Relaxed structures: MoFeB

Biaxial strain was applied to MoFeB in the (001) plane. Positive strain is tensile. Indices refer to the conventional cell of the ordered crystal (Fmmm). The atoms and the rest of the lattice relaxed, so that the only stress is the imposed one.

MoFeB (Fmmm), +1% biaxial strain in the (001) plane, spin-polarized, relaxed in PBE (Quantum ESPRESSO):
{"group": "Fmmm", "cell": {"a": 4.587, "b": 7.565, "c": 7.6}, "sites": [["B", "8f", 0.25, 0.25, 0.25], ["Fe", "8i", 0, 0, 0.3225], ["Mo", "8h", 0, 0.1677, 0]]}

MoFeB (Fmmm), +2% biaxial strain in the (001) plane, spin-polarized, relaxed in PBE (Quantum ESPRESSO):
{"group": "Fmmm", "cell": {"a": 4.633, "b": 7.547, "c": 7.639}, "sites": [["B", "8f", 0.25, 0.25, 0.25], ["Fe", "8h", 0, 0.1775, 0.5], ["Mo", "8i", 0, 0, 0.1677]]}

MoFeB (Fmmm), +3% biaxial strain in the (001) plane, spin-polarized, relaxed in PBE (Quantum ESPRESSO):
{"group": "Fmmm", "cell": {"a": 4.678, "b": 7.493, "c": 7.714}, "sites": [["B", "8f", 0.25, 0.25, 0.25], ["Fe", "8h", 0, 0.1775, 0.5], ["Mo", "8i", 0, 0, 0.1677]]}

MoFeB (Fmmm), +3% biaxial strain in the (001) plane, other dimensions held, spin-polarized, relaxed in PBE (Quantum ESPRESSO):
{"group": "Fmmm", "cell": {"a": 4.678, "b": 7.654, "c": 7.714}, "sites": [["B", "8f", 0.25, 0.25, 0.25], ["Fe", "8h", 0, 0.1791, 0.5], ["Mo", "8i", 0, 0, 0.1686]]}
